Computed properties of Ba2SrWO6 (I4/m)

Ba2SrWO6 was derived from Ba2CaWO6 (I4/m) by replacing Ca by Sr.

How was it computed?
We optimised the atoms and lattice with plane-wave r2SCAN in VASP, keeping the symmetry. We then ran the hybrid HSE06 (VASP) on the result. For comparison we relaxed it with PBEsol (VASP).

Computing times, on virtual CPUs of a shared Intel Xeon server
Method | k-points | One run
r2SCAN (VASP) | 6×6×6 | 4 min on 2 CPUs
PBEsol (VASP) | 6×6×6 | 3.6 min on 1 CPU
LAK (VASP) | 6×6×6 | 8.9 min on 1 CPU
HSE06 (VASP) | 4×4×4 | 23 min on 16 CPUs
One run is the wall time to compute the 10-atom cell from scratch, at fixed geometry with those k-points, plus any analysis of its bands, orbitals and charges, which differs between methods.

Spin-orbit coupling is left out of the properties listed below, though the crystal holds W. A static permittivity above about 25 can be sensitive to the pseudopotential for Ba. Programs then differ by 10 to 40%, and two that agree can share an error.

What does the calculation predict?
Property | r2SCAN | HSE06 | PBEsol
Band gap (eV) | 3.36 | 4.36 | 2.91
Formation energy (eV/atom) | −3.023 | n/a | −2.850
Volume per atom (Å³) | 15.88 | n/a | 15.55
Mean static permittivity | n/a | n/a | 28.4
Harmonic-mean electron mass (m_e) | 0.840 | n/a | 0.787
Mean electronic permittivity | n/a | n/a | 4.52

In r2SCAN the gap is indirect; the valence edge is mainly O p; the conduction edge is mainly W d.

What is known of its stability?
At 0 K, PBEsol finds it unstable, with imaginary vibration at the zone centre (down to 40i cm⁻¹).

Where are the atoms?
data_Ba2SrWO6
_symmetry_space_group_name_H-M 'I4/m'
_symmetry_Int_Tables_number 87
_cell_length_a 6.036
_cell_length_b 6.036
_cell_length_c 8.72
_cell_angle_alpha 90
_cell_angle_beta 90
_cell_angle_gamma 90
loop_
_atom_site_label
_atom_site_fract_x
_atom_site_fract_y
_atom_site_fract_z
O1 0 0 0.2776
O2 0.2255 0.3348 0
Sr1 0 0 0
Ba1 0 0.5 0.25
W1 0 0 0.5